Relaxed structures: Pt6Ge3Si

In Pt6Ge3Si, one Pt atom in 18 (next to 3 Ge, 5 Pt and 2 Si) was replaced by Pd or Au. All runs used one cell of 30 atoms, in which the atoms and the lattice relaxed.

Pd substituting for Pt (next to 3 Ge, 5 Pt and 2 Si) in Pt6Ge3Si (C2/m), 1 in 18, relaxed in r2SCAN:
30
Lattice="-0.0308 0 -7.6547 -6.1688 5.0238 -0.0247 6.1688 5.0238 0.0247" pbc="T T T"
Ge -0.017 5.024 -7.623
Pt -1.977 3.356 -7.233
Pt 4.175 5.024 -7.213
Pt -1.977 6.692 -7.233
Ge -3.221 5.024 -5.752
Pt 0.416 3.328 -5.688
Ge 2.973 3.33 -5.723
Pt -5.768 5.024 -5.7
Pt 0.416 6.719 -5.688
Ge 2.973 6.718 -5.723
Pt -1.942 3.381 -4.252
Pt -1.942 6.666 -4.252
Pt 4.201 5.024 -4.246
Si -0.058 1.682 -3.83
Si 0.02 5.024 -3.843
Si -0.058 8.365 -3.83
Pt 1.92 3.298 -3.392
Pd -4.244 5.024 -3.412
Pt 1.92 6.75 -3.392
Pt -0.424 3.375 -1.963
Pt 5.718 5.024 -1.967
Pt -0.424 6.673 -1.963
Ge -2.983 3.369 -1.919
Ge 3.148 5.024 -1.912
Ge -2.983 6.678 -1.919
Pt 1.957 3.34 -0.419
Pt -4.213 5.024 -0.45
Pt 1.957 6.708 -0.419
Ge -0.005 1.662 -0.02
Ge -0.005 8.385 -0.02

Pd substituting for Pt (next to 3 Ge, 5 Pt and 2 Si) in Pt6Ge3Si (C2/m), 1 in 18, relaxed in PBEsol:
30
Lattice="-0.0242 0 -7.6522 -6.133 4.9864 -0.0195 6.133 4.9864 0.0195" pbc="T T T"
Ge 0.024 4.986 -7.592
Pt -1.959 3.356 -7.232
Pt 4.141 4.986 -7.215
Pt -1.959 6.617 -7.232
Pt 0.417 3.264 -5.69
Ge 2.967 3.289 -5.723
Pt -5.755 4.986 -5.703
Ge -3.222 4.986 -5.741
Pt 0.417 6.709 -5.69
Ge 2.967 6.683 -5.723
Pt -1.924 3.372 -4.245
Pt 4.169 4.986 -4.244
Pt -1.924 6.601 -4.245
Si 0.049 4.986 -3.869
Si -0.059 1.667 -3.812
Si -0.059 8.306 -3.812
Pt 1.92 3.266 -3.397
Pd -4.229 4.986 -3.415
Pt 1.92 6.707 -3.397
Pt -0.405 3.382 -1.958
Pt 5.678 4.986 -1.965
Pt -0.405 6.591 -1.958
Ge -2.954 3.359 -1.921
Ge 3.119 4.986 -1.912
Ge -2.954 6.613 -1.921
Pt 1.955 3.294 -0.418
Pt -4.198 4.986 -0.444
Pt 1.955 6.678 -0.418
Ge -0.023 1.654 -0.033
Ge -0.023 8.319 -0.033

Au substituting for Pt (next to 3 Ge, 5 Pt and 2 Si) in Pt6Ge3Si (C2/m), 1 in 18, relaxed in r2SCAN:
30
Lattice="-0.0461 0 -7.6289 -6.202 5.0602 -0.0369 6.202 5.0602 0.0369" pbc="T T T"
Ge -0.057 5.06 -7.613
Pt -1.993 3.346 -7.207
Pt 4.186 5.06 -7.171
Pt -1.993 6.775 -7.207
Ge -3.224 5.06 -5.802
Pt 0.397 3.361 -5.66
Ge 2.968 3.357 -5.692
Pt -5.799 5.06 -5.705
Pt 0.397 6.759 -5.66
Ge 2.968 6.763 -5.692
Pt -1.978 3.44 -4.232
Pt 4.235 5.06 -4.228
Pt -1.978 6.681 -4.232
Si -0.153 1.736 -3.859
Si -0.153 8.384 -3.859
Si 0.01 5.06 -3.801
Pt 1.936 3.379 -3.375
Au -4.278 5.06 -3.394
Pt 1.936 6.741 -3.375
Pt -0.411 3.357 -1.96
Pt -0.411 6.763 -1.96
Ge -2.974 3.322 -1.892
Ge 3.182 5.06 -1.889
Pt 5.753 5.06 -1.947
Ge -2.974 6.799 -1.892
Pt -4.208 5.06 -0.482
Pt 1.958 3.383 -0.406
Pt 1.958 6.737 -0.406
Ge 0.016 1.662 -0.01
Ge 0.016 8.459 -0.01

Au substituting for Pt (next to 3 Ge, 5 Pt and 2 Si) in Pt6Ge3Si (C2/m), 1 in 18, relaxed in PBEsol:
30
Lattice="-0.038 0 -7.6319 -6.161 5.0219 -0.0306 6.161 5.0219 0.0306" pbc="T T T"
Ge -0.055 5.022 -7.628
Pt -1.977 3.318 -7.213
Pt 4.165 5.022 -7.179
Pt -1.977 6.726 -7.213
Ge -3.202 5.022 -5.798
Pt 0.39 3.348 -5.669
Ge 2.952 3.334 -5.695
Pt -5.764 5.022 -5.703
Pt 0.39 6.696 -5.669
Ge 2.952 6.71 -5.695
Pt -1.964 3.417 -4.232
Pt 4.205 5.022 -4.226
Pt -1.964 6.627 -4.232
Si -0.134 1.718 -3.86
Si -0.134 8.326 -3.86
Si 0.014 5.022 -3.796
Pt 1.926 3.345 -3.384
Au -4.246 5.022 -3.395
Pt 1.926 6.699 -3.384
Pt -0.401 3.323 -1.957
Pt -0.401 6.721 -1.957
Ge -2.951 3.296 -1.894
Ge 3.166 5.022 -1.894
Pt 5.725 5.022 -1.946
Ge -2.951 6.748 -1.894
Pt -4.176 5.022 -0.474
Pt 1.949 3.359 -0.403
Pt 1.949 6.684 -0.403
Ge 0.019 1.652 -0.005
Ge 0.019 8.392 -0.005
